Relaxed structures: Se

The crystal structure of Se was changed from P3221 to C2/m or P3121. The composition was held, and the atoms and the lattice relaxed within each structure's symmetry.

Se (C2/m), unstable to distortion according to a learned potential, relaxed in LDA (SIESTA):
{"group": "C2/m", "cell": {"a": 6.784, "b": 3.889, "c": 5.111, "beta": 90.77}, "sites": [["Se", "2a", 0, 0, 0], ["Se", "4i", 0.1865, 0.5, 0.663]]}
